Relaxed structures: Pb2ZrTiO6

Biaxial strain was applied to Pb2ZrTiO6 in the (001) plane. Positive strain is tensile. Indices refer to the conventional cell of the ordered crystal (Pmm2). On the tetragonal axes of the simpler crystal in which Ti and Zr aren't told apart, (001) is of the type {001}. The atoms and the rest of the lattice relaxed, so that the only stress is the imposed one.

Pb2ZrTiO6 (Pmm2), +0.75% biaxial strain in the (001) plane, relaxed in PBEsol (VASP):
{"group": "Pmm2", "cell": {"a": 4.042, "b": 8.0, "c": 4.219}, "sites": [["O", "1a", 0, 0, 0.5033], ["O", "1b", 0, 0.5, 0.517], ["O", "1c", 0.5, 0, 0.0034], ["O", "1d", 0.5, 0.5, 0.9701], ["O", "2h", 0.5, 0.238, 0.5108], ["Pb", "2g", 0, 0.2403, 0.8725], ["Ti", "1c", 0.5, 0, 0.4219], ["Zr", "1d", 0.5, 0.5, 0.4374]]}

Pb2ZrTiO6 (Pmm2), +1.5% biaxial strain in the (001) plane, relaxed in PBEsol (VASP):
{"group": "Pmm2", "cell": {"a": 4.072, "b": 8.06, "c": 4.181}, "sites": [["O", "1a", 0, 0, 0.5032], ["O", "1b", 0, 0.5, 0.5141], ["O", "1c", 0.5, 0, 0.002], ["O", "1d", 0.5, 0.5, 0.9702], ["O", "2h", 0.5, 0.2378, 0.5096], ["Pb", "2g", 0, 0.2399, 0.8722], ["Ti", "1c", 0.5, 0, 0.4244], ["Zr", "1d", 0.5, 0.5, 0.4422]]}

Pb2ZrTiO6 (Pmm2), +1.5% biaxial strain in the (001) plane, other dimensions held, relaxed in PBEsol (VASP):
{"group": "Pmm2", "cell": {"a": 4.072, "b": 8.06, "c": 4.264}, "sites": [["O", "1a", 0, 0, 0.5065], ["O", "1b", 0, 0.5, 0.5163], ["O", "1c", 0.5, 0, 0.01], ["O", "1d", 0.5, 0.5, 0.974], ["O", "2h", 0.5, 0.2381, 0.5122], ["Pb", "2g", 0, 0.2405, 0.8651], ["Ti", "1c", 0.5, 0, 0.4218], ["Zr", "1d", 0.5, 0.5, 0.4365]]}
